Relaxed structures: Nb5Pt4Cu

One point defect at a time was put into Nb5Pt4Cu: Cu vacancy; Pt-on-Cu antisite. The perfect cell has 40 atoms. Its lattice was held, and the atoms relaxed.

Nb5Pt4Cu (P4/mmm), relaxed in r2SCAN+SOC:
{"group": "P4/mmm", "cell": {"a": 2.798, "c": 20.305}, "sites": [["Cu", "1d", 0.5, 0.5, 0.5], ["Nb", "1a", 0, 0, 0], ["Nb", "2g", 0, 0, 0.203], ["Nb", "2g", 0, 0, 0.406], ["Pt", "2h", 0.5, 0.5, 0.1015], ["Pt", "2h", 0.5, 0.5, 0.3034]]}

A neutral Cu vacancy in Nb5Pt4Cu (P4/mmm), 40-atom cell, relaxed in r2SCAN:
{"group": "I4/mmm", "cell": {"a": 5.597, "c": 40.647}, "sites": [["Cu", "2b", 0, 0, 0.5], ["Cu", "4c", 0, 0.5, 0], ["Nb", "8f", 0.25, 0.25, 0.25], ["Nb", "16m", 0.2492, 0.2492, 0.046], ["Nb", "16m", 0.2496, 0.2496, 0.352], ["Pt", "4e", 0, 0, 0.098], ["Pt", "4e", 0, 0, 0.1989], ["Pt", "4e", 0, 0, 0.3011], ["Pt", "4e", 0, 0, 0.403], ["Pt", "8g", 0, 0.5, 0.0976], ["Pt", "8g", 0, 0.5, 0.1991]]}

A neutral Cu vacancy in Nb5Pt4Cu (P4/mmm), 40-atom cell, relaxed in PBEsol:
{"group": "I4/mmm", "cell": {"a": 5.561, "c": 40.354}, "sites": [["Cu", "2b", 0, 0, 0.5], ["Cu", "4c", 0, 0.5, 0], ["Nb", "8f", 0.25, 0.25, 0.25], ["Nb", "16m", 0.2489, 0.2489, 0.0459], ["Nb", "16m", 0.2497, 0.2497, 0.3521], ["Pt", "4e", 0, 0, 0.098], ["Pt", "4e", 0, 0, 0.1989], ["Pt", "4e", 0, 0, 0.3011], ["Pt", "4e", 0, 0, 0.4031], ["Pt", "8g", 0, 0.5, 0.0976], ["Pt", "8g", 0, 0.5, 0.199]]}

A neutral Cu vacancy in Nb5Pt4Cu (P4/mmm), 40-atom cell, relaxed in r2SCAN+SOC:
{"group": "I4/mmm", "cell": {"a": 5.596, "c": 40.61}, "sites": [["Cu", "2b", 0, 0, 0.5], ["Cu", "4c", 0, 0.5, 0], ["Nb", "8f", 0.25, 0.25, 0.25], ["Nb", "16m", 0.2492, 0.2492, 0.046], ["Nb", "16m", 0.2497, 0.2497, 0.352], ["Pt", "4e", 0, 0, 0.098], ["Pt", "4e", 0, 0, 0.1989], ["Pt", "4e", 0, 0, 0.3011], ["Pt", "4e", 0, 0, 0.403], ["Pt", "8g", 0, 0.5, 0.0977], ["Pt", "8g", 0, 0.5, 0.1991]]}

A neutral Pt-on-Cu antisite in Nb5Pt4Cu (P4/mmm), 40-atom cell, relaxed in r2SCAN:
{"group": "I4/mmm", "cell": {"a": 5.597, "c": 40.647}, "sites": [["Cu", "2b", 0, 0, 0.5], ["Cu", "4c", 0, 0.5, 0], ["Nb", "8f", 0.25, 0.25, 0.25], ["Nb", "16m", 0.2489, 0.2489, 0.452], ["Nb", "16m", 0.2499, 0.2499, 0.149], ["Pt", "2a", 0, 0, 0], ["Pt", "4e", 0, 0, 0.0988], ["Pt", "4e", 0, 0, 0.1995], ["Pt", "4e", 0, 0, 0.3005], ["Pt", "4e", 0, 0, 0.4013], ["Pt", "8g", 0, 0.5, 0.0989], ["Pt", "8g", 0, 0.5, 0.1994]]}

A neutral Pt-on-Cu antisite in Nb5Pt4Cu (P4/mmm), 40-atom cell, relaxed in PBEsol:
{"group": "I4/mmm", "cell": {"a": 5.561, "c": 40.354}, "sites": [["Cu", "2b", 0, 0, 0.5], ["Cu", "4c", 0, 0.5, 0], ["Nb", "8f", 0.25, 0.25, 0.25], ["Nb", "16m", 0.2489, 0.2489, 0.4521], ["Nb", "16m", 0.2499, 0.2499, 0.1489], ["Pt", "2a", 0, 0, 0], ["Pt", "4e", 0, 0, 0.0988], ["Pt", "4e", 0, 0, 0.1995], ["Pt", "4e", 0, 0, 0.3005], ["Pt", "4e", 0, 0, 0.4013], ["Pt", "8g", 0, 0.5, 0.0989], ["Pt", "8g", 0, 0.5, 0.1994]]}

A neutral Pt-on-Cu antisite in Nb5Pt4Cu (P4/mmm), 40-atom cell, relaxed in r2SCAN+SOC:
{"group": "I4/mmm", "cell": {"a": 5.596, "c": 40.61}, "sites": [["Cu", "2b", 0, 0, 0.5], ["Cu", "4c", 0, 0.5, 0], ["Nb", "8f", 0.25, 0.25, 0.25], ["Nb", "16m", 0.249, 0.249, 0.452], ["Nb", "16m", 0.2499, 0.2499, 0.149], ["Pt", "2a", 0, 0, 0], ["Pt", "4e", 0, 0, 0.0989], ["Pt", "4e", 0, 0, 0.1995], ["Pt", "4e", 0, 0, 0.3005], ["Pt", "4e", 0, 0, 0.4013], ["Pt", "8g", 0, 0.5, 0.0989], ["Pt", "8g", 0, 0.5, 0.1994]]}
